Relaxed structures: ZrAs2

Films of ZrAs2 with (001) faces were cut to different thicknesses. Each has the bulk's composition, and bare surfaces. The in-plane lattice was held at the bulk's, and all atoms relaxed.

The (001) surface of ZrAs2 (Pnma), 4.5 Å film, relaxed in PBEsol (GPAW):
6
Lattice="6.76 0 0 0 3.6631 0 0 0 15.9256" pbc="T T F"
As 6.402 0.916 6.254
Zr 1.251 2.747 7.202
As 3.965 2.747 7.22
As 2.795 0.916 8.706
Zr 5.509 0.916 8.724
As 0.358 2.747 9.672

The (001) surface of ZrAs2 (Pnma), 9.0 Å film, relaxed in PBEsol (GPAW):
12
Lattice="6.76 0 0 0 3.6631 0 0 0 20.4303" pbc="T T F"
As 6.174 0.916 6.388
Zr 1.178 2.747 7.103
As 4.276 2.747 7.228
As 2.749 0.916 8.346
Zr 5.345 0.916 9.278
As 0.558 2.747 9.604
As 3.938 2.747 10.826
Zr 1.965 0.916 11.152
As 6.129 0.916 12.084
As 0.896 2.747 13.202
Zr 4.558 2.747 13.327
As 2.794 0.916 14.042

The (001) surface of ZrAs2 (Pnma), 13.5 Å film, relaxed in PBEsol (GPAW):
18
Lattice="6.76 0 0 0 3.6631 0 0 0 24.9351" pbc="T T F"
As 6.167 0.916 6.385
Zr 1.187 2.747 7.054
As 4.261 2.747 7.242
As 2.74 0.916 8.338
Zr 5.294 0.916 9.314
As 0.531 2.747 9.549
Zr 1.919 0.916 11.082
As 3.979 2.747 11.052
As 5.933 0.916 12.034
As 0.827 2.747 12.901
As 2.781 0.916 13.883
Zr 4.841 2.747 13.853
As 6.229 0.916 15.386
Zr 1.466 2.747 15.622
As 4.02 2.747 16.597
As 2.499 0.916 17.693
Zr 5.573 0.916 17.881
As 0.593 2.747 18.55

The (001) surface of ZrAs2 (Pnma), 18.0 Å film, relaxed in PBEsol (GPAW):
24
Lattice="6.76 0 0 0 3.6631 0 0 0 29.4398" pbc="T T F"
As 6.164 0.916 6.385
Zr 1.19 2.747 7.043
As 4.262 2.747 7.238
As 2.741 0.916 8.329
Zr 5.283 0.916 9.319
As 0.518 2.747 9.533
Zr 1.91 0.916 11.054
As 3.98 2.747 11.072
As 5.937 0.916 12.047
As 0.826 2.747 12.867
As 2.826 0.916 13.813
Zr 4.923 2.747 13.903
Zr 1.543 2.747 15.537
As 6.206 0.916 15.627
As 4.206 2.747 16.572
As 2.557 0.916 17.393
Zr 5.29 0.916 18.386
As 0.6 2.747 18.368
As 3.898 2.747 19.907
Zr 1.903 0.916 20.121
As 6.121 0.916 21.111
As 0.882 2.747 22.201
Zr 4.57 2.747 22.397
As 2.784 0.916 23.054
